Relaxed structures: Cu2MnSnS4

In Cu2MnSnS4, every Mn atom was replaced by Fe, Co or Cd. Each began in the structure of Cu2MnSnS4, and the atoms and the lattice relaxed within its symmetry.

Cu2CdSnS4 (I-42m), held on the lattice of Cu2MnSnS4, relaxed in PBEsol (VASP):
{"group": "I-42m", "cell": {"a": 5.418, "c": 10.685}, "sites": [["Cd", "2a", 0, 0, 0], ["Cu", "4d", 0, 0.5, 0.25], ["S", "8i", 0.2441, 0.2441, 0.358], ["Sn", "2b", 0, 0, 0.5]]}
